Relaxed structures: TiNbSi4

The amount of Zr in TiNbSi4 was varied, by putting it in place of one Ti atom in cells of 36 and 24 atoms. In each cell the atoms and the lattice relaxed.

Zr substituting for Ti in TiNbSi4 (F222), 16.7% Zr, relaxed in PBE (VASP):
{"group": "C222", "cell": {"a": 8.656, "b": 14.556, "c": 8.368}, "sites": [["Nb", "4k", 0.25, 0.25, 0.2478], ["Nb", "8l", 0.25, 0.4166, 0.7501], ["Si", "4i", 0, 0, 0.344], ["Si", "4j", 0, 0.5, 0.152], ["Si", "4k", 0.25, 0.25, 0.5877], ["Si", "4k", 0.25, 0.25, 0.9102], ["Si", "8l", 0.0005, 0.1662, 0.8453], ["Si", "8l", 0.0006, 0.3303, 0.6572], ["Si", "8l", 0.2446, 0.0854, 0.4082], ["Si", "8l", 0.2497, 0.4166, 0.0877], ["Ti", "2a", 0, 0, 0], ["Ti", "4g", 0, 0.3331, 0], ["Ti", "4h", 0, 0.1668, 0.5], ["Zr", "2c", 0, 0.5, 0.5]]}

Zr substituting for Ti in TiNbSi4 (F222), 25% Zr, relaxed in PBE (VASP):
{"group": "I222", "cell": {"a": 8.389, "b": 8.682, "c": 9.715}, "sites": [["Nb", "8k", 0.2489, 0.2509, 0.1245], ["Si", "4e", 0.1547, 0, 0], ["Si", "4f", 0.1516, 0, 0.5], ["Si", "8k", 0.088, 0.2499, 0.3755], ["Si", "8k", 0.0923, 0.2446, 0.8714], ["Si", "8k", 0.1561, 0.4997, 0.745], ["Ti", "2b", 0, 0.5, 0.5], ["Ti", "4i", 0, 0, 0.2512], ["Zr", "2d", 0, 0.5, 0]]}

Zr substituting for Ti in TiNbSi4 (F222), 25% Zr, relaxed in r2SCAN (VASP):
{"group": "I222", "cell": {"a": 8.387, "b": 8.65, "c": 9.686}, "sites": [["Nb", "8k", 0.2489, 0.2509, 0.1245], ["Si", "4e", 0.1531, 0, 0], ["Si", "4f", 0.15, 0, 0.5], ["Si", "8k", 0.0888, 0.2498, 0.3756], ["Si", "8k", 0.0932, 0.2445, 0.8713], ["Si", "8k", 0.1543, 0.4997, 0.7446], ["Ti", "2b", 0, 0.5, 0.5], ["Ti", "4i", 0, 0, 0.2511], ["Zr", "2d", 0, 0.5, 0]]}
